Relaxed structures: Bi2OS2

Sheets with different numbers of (001) layers were taken from layered Bi2OS2, stacked as in the bulk. Indices refer to the conventional cell of the ordered crystal (P4/nmm). Each sheet stands free in vacuum, and its atoms and in-plane lattice relaxed.

Bi2OS2 (P4/nmm), relaxed in LDA (SIESTA):
{"group": "P4/nmm", "origin": 2, "cell": {"a": 3.944, "c": 13.718}, "sites": [["Bi", "2c", 0.25, 0.25, 0.4073], ["Bi", "2c", 0.25, 0.25, 0.8696], ["O", "2b", 0.25, 0.75, 0.5], ["S", "2c", 0.25, 0.25, 0.1022], ["S", "2c", 0.25, 0.25, 0.6847]]}

A sheet of Bi2OS2 (P4/nmm), 1 layer, relaxed in r2SCAN+D3(BJ) (VASP):
10
Lattice="3.9382 0 0 0 3.9382 0 0 0 24.0287" pbc="T T F"
S 0 1.969 6.549
Bi 1.969 0 6.922
S 1.969 0 9.406
Bi 0 1.969 10.755
O 0 0 12.014
O 1.969 1.969 12.014
Bi 1.969 0 13.274
S 0 1.969 14.622
Bi 0 1.969 17.107
S 1.969 0 17.48

A sheet of Bi2OS2 (P4/nmm), 1 layer, relaxed in rev-vdW-DF2 (VASP):
10
Lattice="3.9542 0 0 0 3.9542 0 0 0 24.0287" pbc="T T F"
S 0 1.977 6.475
Bi 1.977 0 6.887
S 1.977 0 9.397
Bi 0 1.977 10.74
O 0 0 12.014
O 1.977 1.977 12.014
Bi 1.977 0 13.289
S 0 1.977 14.631
Bi 0 1.977 17.141
S 1.977 0 17.554

A sheet of Bi2OS2 (P4/nmm), 1 layer, relaxed in LDA (SIESTA):
10
Lattice="3.9278 0 0 0 3.9278 0 0 0 24.0287" pbc="T T F"
S 0 1.964 6.544
Bi 1.964 0 6.96
S 1.964 0 9.478
Bi 0 1.964 10.735
O 0 0 12.014
O 1.964 1.964 12.014
Bi 1.964 0 13.294
S 0 1.964 14.551
Bi 0 1.964 17.068
S 1.964 0 17.485

A sheet of Bi2OS2 (P4/nmm), 2 layers, relaxed in r2SCAN+D3(BJ) (VASP):
20
Lattice="3.9428 0 0 0 3.9428 0 0 0 37.9788" pbc="T T F"
S 0 1.971 6.58
Bi 1.971 0 6.945
S 1.971 0 9.429
Bi 0 1.971 10.774
O 0 0 12.032
O 1.971 1.971 12.032
Bi 1.971 0 13.288
S 0 1.971 14.64
Bi 0 1.971 17.14
S 1.971 0 17.504
S 0 1.971 20.475
Bi 1.971 0 20.839
S 1.971 0 23.339
Bi 0 1.971 24.691
O 0 0 25.947
O 1.971 1.971 25.947
Bi 1.971 0 27.205
S 0 1.971 28.55
Bi 0 1.971 31.034
S 1.971 0 31.398

A sheet of Bi2OS2 (P4/nmm), 2 layers, relaxed in rev-vdW-DF2 (VASP):
20
Lattice="3.9606 0 0 0 3.9606 0 0 0 37.9788" pbc="T T F"
S 0 1.98 6.467
Bi 1.98 0 6.87
S 1.98 0 9.379
Bi 0 1.98 10.718
O 0 0 11.99
O 1.98 1.98 11.99
Bi 1.98 0 13.262
S 0 1.98 14.612
Bi 0 1.98 17.139
S 1.98 0 17.533
S 0 1.98 20.446
Bi 1.98 0 20.839
S 1.98 0 23.367
Bi 0 1.98 24.716
O 0 0 25.988
O 1.98 1.98 25.988
Bi 1.98 0 27.261
S 0 1.98 28.6
Bi 0 1.98 31.109
S 1.98 0 31.512

A sheet of Bi2OS2 (P4/nmm), 2 layers, relaxed in LDA (SIESTA):
20
Lattice="3.9363 0 0 0 3.9363 0 0 0 37.9788" pbc="T T F"
S 0 1.968 6.679
Bi 1.968 0 7.078
S 1.968 0 9.594
Bi 0 1.968 10.844
O 0 0 12.12
O 1.968 1.968 12.12
Bi 1.968 0 13.394
S 0 1.968 14.66
Bi 0 1.968 17.197
S 1.968 0 17.593
S 0 1.968 20.385
Bi 1.968 0 20.782
S 1.968 0 23.319
Bi 0 1.968 24.584
O 0 0 25.859
O 1.968 1.968 25.859
Bi 1.968 0 27.135
S 0 1.968 28.385
Bi 0 1.968 30.9
S 1.968 0 31.3
